Relaxed structures: MnZnFe4O8

In MnZnFe4O8, one Fe atom in 8 was replaced by Ni, Cd or Pt. All runs used one cell of 28 atoms, in which the atoms and the lattice relaxed.

MnZnFe4O8 (F-43m), spin-polarized, relaxed in r2SCAN:
{"group": "F-43m", "cell": {"a": 8.506}, "sites": [["Fe", "16e", 0.1252, 0.1252, 0.6252], ["Mn", "4c", 0.25, 0.25, 0.25], ["O", "16e", 0.1123, 0.1123, 0.3877], ["O", "16e", 0.1348, 0.1348, 0.8652], ["Zn", "4a", 0, 0, 0]]}

Ni substituting for Fe in MnZnFe4O8 (F-43m), 1 in 8, spin-polarized, relaxed in r2SCAN:
28
Lattice="0.0142 4.2232 -4.2232 0 4.2294 4.2294 8.4913 0.0143 -0.0143" pbc="T T T"
Zn 0.016 4.219 -4.219
O 3.268 3.269 -3.269
Ni 5.323 3.177 -3.177
Fe 3.219 5.268 -3.154
O 7.394 3.093 -3.093
O 1.167 5.364 -3.085
Mn 2.138 2.121 -2.121
Fe 5.319 1.079 -1.079
O 7.353 1.15 -1.15
O 5.408 3.083 -1.114
Fe 7.398 3.19 -1.1
Fe 1.071 5.288 -1.059
O 3.111 5.356 -1.126
O 1.167 7.314 -1.135
O 3.293 0.959 -0.959
O 0.962 3.271 -0.958
O 7.533 5.217 -0.987
Fe 3.219 7.383 -1.038
Zn 4.266 4.217 0.012
O 7.54 3.28 0.949
O 5.21 1.005 0.959
O 0.962 5.187 0.958
Fe 7.398 5.329 1.04
O 3.093 3.086 1.144
Fe 1.066 3.17 1.059
O 5.408 5.344 1.147
Mn 6.332 2.147 2.082
O 5.21 3.27 3.225

Ni substituting for Fe in MnZnFe4O8 (F-43m), 1 in 8, spin-polarized, relaxed in PBEsol (doubtful):
28
Lattice="-0.0411 4.0977 -4.0977 0 4.0282 4.0282 8.0728 -0.041 0.041" pbc="T T T"
Zn 8.003 4.038 -4.038
O 3.032 3.209 -3.209
Ni 5.011 3.046 -3.046
O 7.012 2.868 -2.868
Mn 2.014 2.066 -2.066
Mn 5.988 6.059 -2.031
O 2.887 5.204 -1.176
O 6.957 1.085 -1.085
O 5.177 2.888 -1.061
Fe 0.972 5.086 -1.058
Fe 5.02 0.991 -0.991
Fe 7.076 3.016 -0.963
O 3.093 0.926 -0.926
O 0.924 3.171 -0.92
O 7.136 4.939 -0.911
Zn 4.028 4.068 -0.04
O 4.906 0.915 0.916
O 0.924 4.948 0.857
Fe 3.006 1.022 0.995
Fe 0.994 3.04 0.988
O 7.162 3.077 0.951
Fe 7.076 4.991 1.012
O 1.089 1.131 1.124
O 2.898 2.94 1.089
O 5.177 5.089 1.14
O 1.089 2.905 2.897
Fe 3.006 3.033 3.006
O 4.906 3.112 3.113

Cd substituting for Fe in MnZnFe4O8 (F-43m), 1 in 8, spin-polarized, relaxed in r2SCAN:
28
Lattice="-0.0524 4.3269 -4.3269 0 4.2875 4.2875 8.418 -0.0546 0.0546" pbc="T T T"
Zn -0.017 4.308 -4.308
O 2.872 3.386 -3.386
Cd 5.209 3.208 -3.208
O 7.498 3.019 -3.019
Mn 2.03 2.176 -2.176
O 3.063 5.469 -1.181
Fe 5.241 1.059 -1.059
O 7.304 1.088 -1.088
Fe 1.028 5.395 -1.108
O 3.146 0.996 -0.996
O 5.378 3.066 -0.99
Fe 7.36 3.157 -1.027
O 1.034 3.341 -0.967
O 7.439 5.209 -0.922
Zn 4.189 4.27 0.018
O 5.081 1.082 0.949
O 1.034 5.254 0.946
O 7.504 3.284 1.003
Fe 3.127 1.09 1.074
Fe 1.051 3.211 1.077
Fe 7.36 5.315 1.13
O 1.097 1.188 1.184
O 3.04 3.123 1.164
O 5.378 5.277 1.221
Mn 6.319 2.107 2.181
O 1.097 3.103 3.099
Fe 3.127 3.213 3.198
O 5.081 3.339 3.206

Cd substituting for Fe in MnZnFe4O8 (F-43m), 1 in 8, spin-polarized, relaxed in PBEsol (doubtful):
28
Lattice="-0.1075 4.1897 -4.1897 0 4.0294 4.0294 8.1561 -0.1081 0.1081" pbc="T T T"
Zn 8.028 4.053 -4.053
O 2.786 3.348 -3.348
Cd 5.022 3.062 -3.062
O 7.246 2.797 -2.797
Mn 2.009 2.097 -2.097
Mn 6.005 6.07 -2.04
O 2.853 5.268 -1.238
Fe 0.946 5.156 -1.126
Fe 5.052 0.972 -0.972
O 7.027 1.024 -1.024
O 3.087 0.94 -0.94
O 5.284 2.849 -0.893
Fe 7.18 2.983 -0.89
O 0.942 3.228 -0.942
O 7.192 4.921 -0.891
Zn 4.042 4.081 -0.052
O 0.942 4.972 0.802
O 4.862 1.047 0.919
Fe 2.97 1.06 1.011
O 7.246 3.013 1.016
Fe 0.98 3.065 0.964
Fe 7.18 4.919 1.047
O 1.055 1.159 1.135
O 2.868 2.974 1.055
O 5.284 4.922 1.181
O 1.055 2.894 2.87
Fe 2.97 3.019 2.969
O 4.862 3.11 2.982

Pt substituting for Fe in MnZnFe4O8 (F-43m), 1 in 8, spin-polarized, relaxed in r2SCAN:
28
Lattice="-0.0322 4.2787 -4.2787 0 4.2539 4.2539 8.5314 -0.0324 0.0324" pbc="T T T"
O 3.306 3.318 -3.318
O 5.201 5.197 -3.299
Pt 5.309 3.189 -3.189
O 7.347 3.081 -3.081
O 1.097 5.415 -3.129
Mn 2.142 2.134 -2.134
Mn 6.384 6.339 -2.085
O 3.098 5.438 -1.184
O 1.097 7.383 -1.161
Fe 5.326 1.059 -1.059
O 7.36 1.115 -1.115
O 5.395 3.1 -1.145
Fe 1.042 5.331 -1.078
O 3.315 0.955 -0.955
Fe 7.502 3.15 -1.006
O 0.96 3.303 -0.965
O 7.543 5.171 -0.917
O 5.201 7.553 -0.944
Zn 8.514 -0.023 0.023
Zn 4.21 4.296 -0.042
O 7.529 3.261 0.992
O 0.96 5.219 0.951
Fe 3.14 1.103 1.051
O 3.15 3.113 1.141
Fe 1.055 3.189 1.065
Fe 7.502 5.26 1.104
O 5.395 5.399 1.154
Fe 3.14 3.203 3.151

Pt substituting for Fe in MnZnFe4O8 (F-43m), 1 in 8, spin-polarized, relaxed in PBEsol (doubtful):
28
Lattice="-0.1021 4.1942 -4.1942 0 4.0712 4.0712 8.3405 -0.1022 0.1022" pbc="T T T"
Zn -0.095 4.172 -4.172
O 3.133 3.18 -3.18
Pt 5.141 3.079 -3.079
O 5.002 5.077 -3.149
O 0.928 5.298 -3.015
O 7.156 2.902 -2.902
Mn 2.093 2.005 -2.005
Mn 6.256 6.076 -2.005
O 0.928 7.086 -1.227
O 7.334 1.07 -1.07
O 5.353 3.019 -1.067
O 0.873 3.25 -1.117
Fe 0.981 5.177 -1.106
O 2.906 5.213 -1.142
Fe 5.324 1.002 -1.002
Fe 7.301 3.003 -0.951
O 5.002 7.221 -1.006
O 7.405 4.94 -0.868
O 3.107 0.844 -0.844
Zn 4.112 4.132 -0.061
O 0.873 5.188 0.822
Fe 0.932 3.168 0.903
O 2.992 3.044 1.027
O 7.266 3.111 0.96
Fe 3.002 1.073 1.121
Fe 7.301 5.022 1.068
O 5.353 5.139 1.052
Fe 3.002 2.95 2.999
